Computed properties of LiBaSbICl5 (P1)

LiBaSbICl5 was derived from LiBaBiCl6 (P312) by replacing 16.7% of the Cl by I in an ordered pattern, then replacing Bi by Sb.

How was it computed?
We optimised the atoms and lattice with plane-wave r2SCAN in VASP. We then ran the hybrid HSE06 (VASP) on the result. For comparison we relaxed it with PBEsol (VASP).

Computing times, on virtual CPUs of a shared AMD EPYC server
Method | k-points | One run
r2SCAN (VASP) | 4×4×4 | not given
r2SCAN (GPAW) | 4×4×4 | 5 min on 4 CPUs
PBEsol (VASP) | 4×4×4 | not given
SCAN (VASP) | 4×4×4 | not given
TASK (GPAW) | 4×4×4 | 6.2 min on 2 CPUs
DD-r2SCANH (VASP) | 2×3×2 | not given
HSE06 (VASP) | 3×3×3 | not given
One run is the wall time to compute the 9-atom cell from scratch, at fixed geometry with those k-points, plus any analysis of its bands, orbitals and charges, which differs between methods. One run of DD-r2SCANH (VASP) leaves out the run for its permittivity. Semilocal runs correct the energies, forces and stresses of HSE06 (VASP) for a coarse k-mesh, and a single run's time leaves them out.

Spin-orbit coupling is left out of the properties listed below, though the crystal holds I and Sb. The formation energy's elemental references include the I2 molecule. The HSE06 k-mesh is coarse, which can put its gap about 0.05 eV off.

What does the calculation predict?
Property | r2SCAN | HSE06 | PBEsol
Band gap (eV) | 3.23 | 3.73 | 2.87
Formation energy (eV/atom) | −1.757 | n/a | −1.593
Volume per atom (Å³) | 30.91 | n/a | 29.96
Harmonic-mean electron mass (m_e) | 0.769 | n/a | 0.712
Harmonic-mean hole mass (m_e) | n/a | n/a | 1.61

In r2SCAN the gap is indirect; the valence edge is mainly Cl p, I p and Sb s; the conduction edge is mainly Sb p. TASK in the program GPAW disagrees on the harmonic-mean electron mass, giving 0.993 m_e.

What is known of its stability?
At 0 K, the machine-learned potential PET-OMat-S finds no imaginary vibration in a supercell of 72 atoms.

Where are the atoms?
Triclinic, P1 (No. 1), with a = 6.646 Å, b = 6.789 Å, c = 6.976 Å, α = 87.9°, β = 82.4°, γ = 63.1°
Li (0.969, 0.023, 0.962)
I (0.275, 0.672, 0.288)
Cl (0.635, 0.027, 0.195), (0.992, 0.294, 0.201), (0.318, 0.024, 0.771), (0.705, 0.290, 0.753), (0.033, 0.669, 0.817)
Ba (0.740, 0.673, 0.513)
Sb (0.332, 0.327, 0.000)